Tetragonal GdCo2GeSi from first principles

This crystal was derived from LaCo2GeSi (I4mm; itself made from LaCo2Ge2 by substitution) by replacing La by Gd.

The geometry is from PBE (VASP, 500 eV cutoff) under symmetry constraints. Single-point runs followed with SCAN (VASP). Values from the machine-learned potential MACE-MPA-0 follow a separate relaxation.

Computing times, on virtual CPUs of a shared server
Method | k-points | One run
PBE (VASP) | 9×9×9 | 3 min on 8 CPUs
SCAN (VASP) | 9×9×9 | 24 min on 4 CPUs
MACE-MPA-0 | n/a | under 1 s on 1 CPU
One run is the wall time to compute the 5-atom cell from scratch, at fixed geometry with those k-points, plus any analysis of its bands, orbitals and charges, which differs between methods.

The density of states is a broadened average over interpolated bands, and can be 20% or more from the value at the Fermi level itself. PBE: The 4f electrons are frozen in the core as in Lu3+, so there are no 4f levels or moments; without U the 4f levels lie too near the Fermi level. SCAN: The 4f electrons are frozen in the core as in Lu3+, so there are no 4f levels or moments; without U the 4f levels lie too near the Fermi level. Bulk GdCo2GeSi was computed with parallel spins. At its relaxed geometry under PBE, one antiparallel start ends within 15 meV per magnetic atom, so the true order is left open.

Property | PBE | MACE-MPA-0 | SCAN
Formation energy (eV/atom) | −0.707 | −0.707 | n/a
Spin moment per atom (μB) | 1.42 | n/a | 1.43
Volume per atom (Å³) | 15.48 | 15.57 | n/a
Bulk modulus (GPa) | n/a | 129 | n/a
Density of states at E_F (states/eV per atom) | 0.67 | n/a | 0.49

It has no band gap in PBE, and the states at the Fermi level are mainly Co d.

At 0 K, MACE-MPA-0 finds no imaginary vibration in a supercell of 40 atoms.

The crystal is tetragonal (I4mm). Its primitive cell in extended XYZ format, in Å:
5
Lattice="-2.7809 0 2.7809 2.7809 0 2.7809 0 5.0029 -2.7809" pbc="T T T"
Si 0 1.33 2.781
Co -1.39 2.451 1.39
Co 1.39 2.451 1.39
Ge 0 3.748 0
Gd 0 0.026 0